Computed properties of ScCoH2 (Pmmm)

ScCoH2 was built from ScVH2 (Pmmm; itself made from ZrH by substitution) by replacing V by Co.

Our DFT code relaxed the cell in PBEsol, with our DFT code's soft PAW datasets, plane waves to 420 eV, Gaussian smearing of 0.1 eV. That geometry also served for r2SCAN (our DFT code) and all-electron LDA (FLEUR). A copy was also relaxed with the machine-learned potential PET-OMat-S.

Computing times, on virtual CPUs of a shared Intel Xeon (Granite Rapids) server
Method | k-points | One run
PBEsol (our DFT code) | 12×12×8 | 2.1 min on 1 CPU
LDA (FLEUR) | 12×12×8 | not given
r2SCAN (our DFT code) | 12×12×8 | 97 s on 2 CPUs
PET-OMat-S | n/a | under 1 s on 1 CPU
One run is the wall time to compute the 4-atom cell from scratch, at fixed geometry with those k-points, plus any analysis of its bands, orbitals and charges, which differs between methods.

A machine-learned potential finds that this structure, once disturbed, distorts and gains at least 9 meV per atom. The density of states is a broadened average over interpolated bands, and can be 20% or more from the value at the Fermi level itself. The Fermi velocity is from interpolated bands, which at times puts it 10 to 20% too low. The spins were started parallel, and another order may lie lower.

Orthorhombic, Pmmm (No. 47), with a = 2.740 Å, b = 3.232 Å, c = 4.059 Å
H 2t (1/2, 1/2, 0.280)
Sc 1b (1/2, 0, 0)
Co 1g (0, 1/2, 1/2)

Property | Method and value
Formation energy (eV/atom) | PBEsol gives −0.269, PET-OMat-S gives −0.224
Spin moment per atom (μB) | PBEsol gives 0.06, r2SCAN gives 0.19, LDA gives 0.00
Volume per atom (Å³) | PBEsol gives 8.99, PET-OMat-S gives 9.37
Bulk modulus (GPa) | PET-OMat-S gives 110
Density of states at E_F (states/eV per atom) | PBEsol gives 0.61, r2SCAN gives 0.43, LDA gives 0.64
Highest phonon at Γ (cm⁻¹) | PBEsol gives 1593, PET-OMat-S gives 1509
Mean Fermi velocity (10⁵ m/s) | PBEsol gives 3.0, r2SCAN gives 3.8, LDA gives 2.9

It has no band gap in PBEsol, and the states at the Fermi level are mainly Sc d and Co d.

At 0 K, PBEsol finds no imaginary vibration at the zone centre, though PET-OMat-S finds it unstable, with imaginary vibration at the zone centre (down to 44i cm⁻¹).